Relaxed structures: Pd7In3

Films of Pd7In3 were cut with (010) or (110) faces. Each has the bulk's composition, and bare surfaces. Indices refer to the conventional cell of the ordered crystal (C2/m). On the cubic axes of the simpler crystal in which Pd and In aren't told apart, (010) is of the type {100} and (110) is of the type {511}. The in-plane lattice was held at the bulk's, and all atoms relaxed.

Pd7In3 (C2/m), relaxed in PBEsol:
{"group": "C2/m", "cell": {"a": 14.394, "b": 4.078, "c": 5.631, "beta": 105.46}, "sites": [["In", "2c", 0, 0, 0.5], ["In", "4i", 0.1933, 0, 0.1286], ["Pd", "2a", 0, 0, 0], ["Pd", "4i", 0.0967, 0.5, 0.3192], ["Pd", "4i", 0.1057, 0.5, 0.8233], ["Pd", "4i", 0.2016, 0, 0.6194]]}

The (010) surface of Pd7In3 (C2/m), 8.2 Å film, relaxed in r2SCAN:
40
Lattice="14.0716 0.0085 0 -0.7233 5.6245 0 0 0 19.1188" pbc="T T F"
In 3.934 2.478 6.362
In 9.414 3.155 6.362
In 7.036 0.004 6.541
Pd 9.771 0.41 6.492
Pd 3.578 5.223 6.492
Pd 12.533 1.271 6.572
Pd 1.308 1.581 6.594
Pd 6.674 2.817 6.578
Pd 12.04 4.052 6.594
Pd 0.815 4.362 6.572
In 2.686 0.336 8.513
Pd 5.353 1.266 8.517
Pd 8.197 1.543 8.523
Pd 10.899 2.375 8.548
In -0.362 2.812 8.526
Pd 2.449 3.258 8.548
Pd 5.152 4.09 8.523
Pd 7.995 4.367 8.517
In 10.663 5.297 8.513
Pd 0 0 8.567
In 7.036 0.004 10.593
Pd 9.847 0.45 10.571
Pd 12.549 1.282 10.596
Pd 1.321 1.55 10.602
In 3.989 2.481 10.606
Pd 6.674 2.817 10.551
In 9.36 3.152 10.606
Pd 12.028 4.083 10.602
Pd 0.799 4.351 10.596
Pd 3.502 5.183 10.571
Pd 0 0 12.54
Pd 5.366 1.235 12.525
Pd 8.212 1.554 12.547
Pd 5.136 4.079 12.547
Pd 7.982 4.398 12.525
Pd 10.975 2.415 12.627
In -0.362 2.812 12.578
Pd 2.373 3.218 12.627
In 2.74 0.339 12.757
In 10.608 5.294 12.757

The (010) surface of Pd7In3 (C2/m), 8.2 Å film, relaxed in PBEsol:
40
Lattice="13.9893 0.0001 0 -0.7224 5.5845 0 0 0 19.1188" pbc="T T F"
In 3.905 2.446 6.38
In 9.362 3.139 6.38
In 6.995 0 6.546
Pd 9.726 0.409 6.527
Pd 3.541 5.176 6.527
Pd 12.46 1.244 6.599
Pd 1.277 1.578 6.624
Pd 6.633 2.792 6.606
Pd 11.99 4.007 6.624
Pd 0.807 4.341 6.599
In 2.669 0.352 8.531
Pd 5.339 1.241 8.521
Pd 8.156 1.541 8.522
Pd 5.111 4.044 8.522
Pd 7.927 4.344 8.521
In 10.598 5.232 8.531
Pd 0 0 8.582
Pd 10.84 2.337 8.554
In -0.361 2.792 8.55
Pd 2.427 3.247 8.554
Pd 6.633 2.792 10.537
In 6.995 0 10.569
Pd 9.783 0.455 10.564
Pd 12.466 1.251 10.596
Pd 1.294 1.551 10.598
In 3.965 2.44 10.587
In 9.302 3.145 10.587
Pd 11.973 4.033 10.598
Pd 0.801 4.333 10.596
Pd 3.484 5.129 10.564
Pd 0 0 12.513
Pd 5.356 1.215 12.495
Pd 8.163 1.549 12.52
Pd 5.104 4.036 12.52
Pd 7.91 4.37 12.495
Pd 10.897 2.384 12.592
In -0.361 2.792 12.573
Pd 2.37 3.201 12.592
In 2.728 0.346 12.739
In 10.539 5.238 12.739

The (110) surface of Pd7In3 (C2/m), 7.8 Å film, relaxed in r2SCAN:
20
Lattice="5.6708 -0.0041 0 -1.9371 7.277 0 0 0 20.0682" pbc="T T F"
Pd 2.276 6.493 6.624
Pd -0.538 6.406 6.691
In 0.049 3.777 7.175
Pd 2.832 3.819 7.327
In 2.823 1.139 8.021
Pd -0.024 1.225 8.049
Pd 1.002 5.713 8.901
In 3.73 5.862 8.857
Pd 1.471 2.989 9.613
Pd 4.307 3.148 9.594
Pd 1.361 0.32 10.474
Pd 4.197 0.48 10.455
In 0.001 4.883 11.211
Pd 2.729 5.032 11.167
Pd 0.021 2.247 12.019
In 2.845 2.33 12.048
Pd 0.899 6.927 12.741
In 3.683 6.968 12.893
Pd 1.455 4.252 13.444
Pd 4.269 4.339 13.377

The (110) surface of Pd7In3 (C2/m), 7.8 Å film, relaxed in PBEsol:
20
Lattice="5.631 0 0 -1.9183 7.2304 0 0 0 20.0682" pbc="T T F"
Pd -0.518 6.375 6.714
Pd 2.276 6.457 6.652
In 0.041 3.753 7.193
Pd 2.808 3.818 7.356
In 2.804 1.146 8.029
Pd -0.022 1.214 8.072
Pd 1.012 5.685 8.908
In 3.729 5.829 8.876
Pd 1.447 2.984 9.615
Pd 4.261 3.112 9.602
Pd 1.37 0.339 10.466
Pd 4.184 0.467 10.453
In -0.017 4.853 11.192
Pd 2.701 4.997 11.16
Pd 0.022 2.237 11.996
In 2.827 2.305 12.039
Pd 0.905 6.863 12.712
In 3.672 6.928 12.876
Pd 1.436 4.225 13.416
Pd 4.231 4.306 13.354
